Ti2WB2 (P4/mbm)

Ti2WB2 was derived from Ta2WB2 (P4/mbm) by replacing Ta by Ti.

The geometry is from r2SCAN (our DFT code, 500 eV cutoff) under symmetry constraints. Values from PBEsol (our DFT code) follow a separate relaxation.

Computing times, on virtual CPUs of a shared AMD EPYC server
Method | k-points | One run
r2SCAN (our DFT code) | 6×6×10 | 50 s on 1 CPU
PBEsol (our DFT code) | 6×6×10 | 19 s on 1 CPU
revTPSS (VASP) | 6×6×10 | not given
HSE06 (our DFT code) | 6×6×10 | 54 s on 6 CPUs
HISS+SOC (our DFT code) | 6×6×10 | 3.6 min on 16 CPUs
PBEsol+DMFT (w2dynamics) | 12×6×6 | not given
One run is the wall time to compute the 10-atom cell from scratch, at fixed geometry with those k-points, plus any analysis of its bands, orbitals and charges, which differs between methods. DMFT's k-points and times are for primitive cells, which can have fewer atoms, and one run covers its bands and all the iterations of its loop.

The resistivity is only the part that phonons cause in a perfect, ordered crystal, by the Boltzmann equation with harmonic phonons and no thermal expansion. In tests, half of 74 compounds measured 1.1 to 2 times r2SCAN's value, or 1.2 to 2.1 times PBEsol's, in part from their defects. A quarter measured more, carbides often several times as much, and a few about a third less than was computed. Spin-orbit coupling is left out, and can matter with W: in tests with Ta, W, Re, Ir and Pt, leaving it out put the resistivity 4 to 36% low. The mean over directions is the inverse of the mean conductivity, and is near a polycrystal's value.

The crystal is tetragonal (P4/mbm). Its primitive cell in fractional coordinates:
a, b, c = 6.019, 6.019, 3.171 Å; α, β, γ = 90°, 90°, 90°
B 0.3929 0.8929 0.5
B 0.6071 0.1071 0.5
B 0.1071 0.3929 0.5
B 0.8929 0.6071 0.5
Ti 0.1815 0.6815 0
Ti 0.8185 0.3185 0
Ti 0.3185 0.1815 0
Ti 0.6815 0.8185 0
W 0 0 0.5
W 0.5 0.5 0.5

At 0 K, r2SCAN finds no imaginary vibration in a supercell of 160 atoms.

Method | Formation energy (eV/atom) | Volume per atom (Å³) | Resistivity from phonons at 300 K (mean over directions), in μΩ cm | Bulk modulus (GPa)
r2SCAN | −0.691 | 11.49 | 12.2 | n/a
PBEsol | −0.699 | 11.26 | 11.3 | 245

It has no band gap in r2SCAN, and the states at the Fermi level are mainly Ti d and W d. It has none in HSE06 or HISS+SOC either. Dynamical mean-field theory (PBEsol+DMFT in w2dynamics; U = 3.7 eV and J = 0.57 eV on Ti d) describes the paramagnet at 600 K. Such results depend on U and J. The paramagnet is a Fermi liquid. It has a mass enhancement of 1.1 and no large unscreened d moment.